Relaxed structures: GaAs

In GaAs, a fraction x of the Ga atoms was replaced by B. Every composition used one cell of 8 atoms with 4 of these sites, and the atoms and the lattice relaxed.

Ga3BAs4 (P-43m), relaxed in PBEsol (VASP):
{"group": "P-43m", "cell": {"a": 5.443}, "sites": [["As", "4e", 0.2281, 0.2281, 0.2281], ["B", "1a", 0, 0, 0], ["Ga", "3c", 0, 0.5, 0.5]]}

Ga3BAs4 (P-43m), relaxed in LDA (GPAW):
{"group": "P-43m", "cell": {"a": 5.411}, "sites": [["As", "4e", 0.2275, 0.2275, 0.2275], ["B", "1a", 0, 0, 0], ["Ga", "3c", 0, 0.5, 0.5]]}

GaBAs2 (P-4m2), relaxed in SCAN (GPAW):
{"group": "P-4m2", "cell": {"a": 3.656, "c": 5.368}, "sites": [["As", "2g", 0, 0.5, 0.7875], ["B", "1a", 0, 0, 0], ["Ga", "1c", 0.5, 0.5, 0.5]]}

GaB3As4 (P-43m), relaxed in PBEsol (VASP):
{"group": "P-43m", "cell": {"a": 5.01}, "sites": [["As", "4e", 0.2337, 0.2337, 0.7663], ["B", "3d", 0, 0, 0.5], ["Ga", "1b", 0.5, 0.5, 0.5]]}

GaB3As4 (P-43m), relaxed in LDA (GPAW):
{"group": "P-43m", "cell": {"a": 4.976}, "sites": [["As", "4e", 0.2329, 0.2329, 0.7671], ["B", "3d", 0, 0, 0.5], ["Ga", "1b", 0.5, 0.5, 0.5]]}
